Tetragonal Ta4VN5 from first principles

Ta4VN5 was modelled from Nb4VN5 (I4/m; itself made from NbN by substitution) by replacing Nb by Ta.

PBEsol: plane-wave DFT (VASP), gave the structure
SevenNet-l3i5: machine-learned potential, relaxed for itself

Computing times, on virtual CPUs of a shared server
Method | k-points | One run
PBEsol (VASP) | 8×8×8 | 5 min on 2 CPUs
SevenNet-l3i5 | n/a | under 1 s on 1 CPU
One run is the wall time to compute the 10-atom cell from scratch, at fixed geometry with those k-points, plus any analysis of its bands, orbitals and charges, which differs between methods.

A machine-learned potential finds that this structure, once disturbed, distorts and gains at least 56 meV per atom. The density of states is a broadened average over interpolated bands, and can be 20% or more from the value at the Fermi level itself. The spins were started parallel, and another order may lie lower.

The crystal is tetragonal (I4/m). Its primitive cell in POSCAR format:
Ta4VN5
1.0
-3.4358 3.4358 2.1587
3.4358 -3.4358 2.1587
3.4358 3.4358 -2.1587
N V Ta
5 1 4
Direct
0.7833 0.3938 0.1771
0.6062 0.7833 0.3895
0.3938 0.2167 0.6105
0.2167 0.6062 0.8229
0 0 0
0.5 0.5 0
0.6898 0.0925 0.7824
0.3102 0.9075 0.2176
0.0925 0.3102 0.4027
0.9075 0.6898 0.5973

Property | PBEsol | SevenNet-l3i5
Formation energy (eV/atom) | −1.106 | −0.980
Spin moment per atom (μB) | 0.13 | n/a
Volume per atom (Å³) | 10.19 | 10.54
Bulk modulus (GPa) | n/a | 329
Density of states at E_F (states/eV per atom) | 0.47 | n/a

It has no band gap in PBEsol, and the states at the Fermi level are mainly Ta d and V d.

At 0 K, SevenNet-l3i5 finds no imaginary vibration in a supercell of 80 atoms.